Tetragonal CaAuBi2 from first principles

The starting structure is a calculated one from the Alexandria database (agm005726477).

Method
We optimised the atoms and lattice with plane-wave PBEsol, keeping the symmetry. We then ran the hybrid HSE06 on the result. For comparison we relaxed it with the machine-learned potential PET-OMAD-S and r2SCAN.

Computing times, on virtual CPUs of a shared AMD EPYC server
Method | k-points | One run
PBEsol | 8×8×8 | 68 s on 1 CPU
r2SCAN | 8×8×8 | 45 s on 1 CPU
HSE06 | 8×8×8 | 38 s on 16 CPUs
PET-OMAD-S | n/a | under 1 s on 1 CPU
One run is the wall time to compute the 8-atom cell from scratch, at fixed geometry with those k-points, plus any analysis of its bands, orbitals and charges, which differs between methods.

HSE06 tends to make a metal's bands too wide and its moments too large, so a GGA is often nearer to measurement. The density of states is a broadened average over interpolated bands, and can be 20% or more from the value at the Fermi level itself.

Structure
data_CaAuBi2
_symmetry_space_group_name_H-M 'I4/mmm'
_symmetry_Int_Tables_number 139
_cell_length_a 4.689
_cell_length_b 4.689
_cell_length_c 18.811
_cell_angle_alpha 90
_cell_angle_beta 90
_cell_angle_gamma 90
loop_
_atom_site_label
_atom_site_fract_x
_atom_site_fract_y
_atom_site_fract_z
Ca1 0 0 0.1374
Au1 0 0.5 0.25
Bi1 0 0.5 0
Bi2 0 0 0.3483

Properties
Property | PBEsol | HSE06 | PET-OMAD-S | r2SCAN
Formation energy (eV/atom) | −0.492 | n/a | −0.503 | −0.483
Volume per atom (Å³) | 25.85 | n/a | 25.84 | 26.90
Bulk modulus (GPa) | 56 | n/a | 53 | 50
Density of states at E_F (states/eV per atom) | 0.53 | 0.47 | n/a | 0.47
Shear modulus (GPa) | 13 | n/a | 12 | 12
Debye temperature from elasticity (K) | 129 | n/a | 121 | 122
Highest phonon at Γ (cm⁻¹) | 173 | n/a | 166 | 166

It has no band gap in PBEsol. It has none in HSE06 either.

Stability
At 0 K, PBEsol finds no imaginary vibration at the zone centre, though PET-OMAD-S finds a vibration that is very soft or unstable.